Crystal record: ZrNb5 (Cmmm)

The starting structure is a calculated one from the Alexandria database (agm005546227).

How was it computed?
Our DFT code relaxed the cell in r2SCAN, with our DFT code's soft PAW datasets, plane waves to 500 eV, Gaussian smearing of 0.1 eV. A copy was also relaxed with PBEsol (our DFT code).

Computing times, on virtual CPUs of a shared AMD EPYC server
Method | k-points | One run
r2SCAN (our DFT code) | 9×9×8 | 80 s on 1 CPU
PBEsol (our DFT code) | 9×9×8 | 55 s on 1 CPU
SCAN (GPAW) | 9×9×8 | not given
HSE06 (our DFT code) | 7×7×7 | 57 s on 4 CPUs
One run is the wall time to compute the 6-atom cell from scratch, at fixed geometry with those k-points, plus any analysis of its bands, orbitals and charges, which differs between methods.

The plasma energy is the unscreened one, from the bands' slopes on the Fermi surface, which was sampled on a fine grid of its own, and not on the k-mesh. It is not the plasmon's energy, which is shifted by transitions between bands. Among metals that have been measured, Drude fits to optical data mostly come within 10% of such values for simple and noble metals. They are up to about 40% lower for transition metals and their compounds, and lower still for strongly correlated ones. The mean over directions is a root mean square. The product ρλ of resistivity and mean free path follows from the Fermi surface alone, which was sampled on a fine grid of its own, and not on the k-mesh. It assumes one mean free path λ for all electrons, and gives neither ρ nor λ by itself. The smaller it is, the less resistivity a thin film's or wire's surfaces add. As a guide to real films it is rough: among metals that have been measured, fits to resistivity against thickness match it for some, and are larger for most, at times tenfold. The mean over directions is a harmonic one.

What does the calculation predict?
Method | Formation energy (eV/atom) | Volume per atom (Å³) | Drude plasma energy (mean over directions), in eV | Resistivity times mean free path, ρλ (mean over directions), in 10⁻¹⁶ Ω m²
r2SCAN | 0.048 | 18.75 | 6.42 | 5.67
PBEsol | 0.039 | 18.15 | 6.70 | 5.21

It has no band gap in r2SCAN, and the states at the Fermi level are mainly Nb d. It has none in HSE06 either.

What is known of its stability?
At 0 K, r2SCAN finds no imaginary vibration in a supercell of 162 atoms, though the machine-learned potential SevenNet-0 finds almost no stiffness against one strain. In r2SCAN it is unstable against its elements.

Where are the atoms?
The crystal is orthorhombic (Cmmm). Its primitive cell in POSCAR format:
ZrNb5
1.0
2.3537 -5.0518 0
2.3537 5.0518 0
0 0 4.7298
Zr Nb
1 5
Direct
0 0 0
0.5 0.5 0.5
0.6732 0.3268 0
0.3268 0.6732 0
0.8253 0.1747 0.5
0.1747 0.8253 0.5